Relaxed structures: AgInO2

Biaxial strain was applied to AgInO2 in the (0001) plane. Positive strain is tensile. The atoms and the rest of the lattice relaxed, so that the only stress is the imposed one.

AgInO2 (R-3m), +1.5% biaxial strain in the (0001) plane, relaxed in PBEsol (Quantum ESPRESSO):
{"group": "R-3m", "cell": {"a": 3.324, "c": 18.673}, "sites": [["Ag", "3a", 0, 0, 0], ["In", "3b", 0, 0, 0.5], ["O", "6c", 0, 0, 0.1105]]}

AgInO2 (R-3m), +1.5% biaxial strain in the (0001) plane, relaxed in PBE (VASP):
{"group": "R-3m", "cell": {"a": 3.388, "c": 18.932}, "sites": [["Ag", "3a", 0, 0, 0], ["In", "3b", 0, 0, 0.5], ["O", "6c", 0, 0, 0.1107]]}

AgInO2 (R-3m), +1.5% biaxial strain in the (0001) plane, relaxed in vdW-DF-cx (SIESTA):
{"group": "R-3m", "cell": {"a": 3.357, "c": 18.919}, "sites": [["Ag", "3a", 0, 0, 0], ["In", "3b", 0, 0, 0.5], ["O", "6c", 0, 0, 0.1103]]}

AgInO2 (R-3m), +3% biaxial strain in the (0001) plane, relaxed in PBEsol (Quantum ESPRESSO):
{"group": "R-3m", "cell": {"a": 3.373, "c": 18.515}, "sites": [["Ag", "3a", 0, 0, 0], ["In", "3b", 0, 0, 0.5], ["O", "6c", 0, 0, 0.1114]]}

AgInO2 (R-3m), +3% biaxial strain in the (0001) plane, relaxed in PBE (VASP):
{"group": "R-3m", "cell": {"a": 3.439, "c": 18.78}, "sites": [["Ag", "3a", 0, 0, 0], ["In", "3b", 0, 0, 0.5], ["O", "6c", 0, 0, 0.1115]]}

AgInO2 (R-3m), +3% biaxial strain in the (0001) plane, relaxed in vdW-DF-cx (SIESTA):
{"group": "R-3m", "cell": {"a": 3.407, "c": 18.761}, "sites": [["Ag", "3a", 0, 0, 0], ["In", "3b", 0, 0, 0.5], ["O", "6c", 0, 0, 0.1112]]}

AgInO2 (R-3m), +4.5% biaxial strain in the (0001) plane, relaxed in PBEsol (Quantum ESPRESSO):
{"group": "R-3m", "cell": {"a": 3.422, "c": 18.356}, "sites": [["Ag", "3a", 0, 0, 0], ["In", "3b", 0, 0, 0.5], ["O", "6c", 0, 0, 0.1122]]}

AgInO2 (R-3m), +4.5% biaxial strain in the (0001) plane, relaxed in PBE (VASP):
{"group": "R-3m", "cell": {"a": 3.489, "c": 18.628}, "sites": [["Ag", "3a", 0, 0, 0], ["In", "3b", 0, 0, 0.5], ["O", "6c", 0, 0, 0.1123]]}

AgInO2 (R-3m), +4.5% biaxial strain in the (0001) plane, relaxed in vdW-DF-cx (SIESTA):
{"group": "R-3m", "cell": {"a": 3.457, "c": 18.606}, "sites": [["Ag", "3a", 0, 0, 0], ["In", "3b", 0, 0, 0.5], ["O", "6c", 0, 0, 0.112]]}

AgInO2 (R-3m), +4.5% biaxial strain in the (0001) plane, other dimensions held, relaxed in PBEsol (Quantum ESPRESSO):
{"group": "R-3m", "cell": {"a": 3.422, "c": 18.831}, "sites": [["Ag", "3a", 0, 0, 0], ["In", "3b", 0, 0, 0.5], ["O", "6c", 0, 0, 0.1115]]}

AgInO2 (R-3m), +4.5% biaxial strain in the (0001) plane, other dimensions held, relaxed in PBE (VASP):
{"group": "R-3m", "cell": {"a": 3.489, "c": 19.084}, "sites": [["Ag", "3a", 0, 0, 0], ["In", "3b", 0, 0, 0.5], ["O", "6c", 0, 0, 0.1117]]}

AgInO2 (R-3m), +4.5% biaxial strain in the (0001) plane, other dimensions held, relaxed in vdW-DF-cx (SIESTA):
{"group": "R-3m", "cell": {"a": 3.457, "c": 19.075}, "sites": [["Ag", "3a", 0, 0, 0], ["In", "3b", 0, 0, 0.5], ["O", "6c", 0, 0, 0.1113]]}
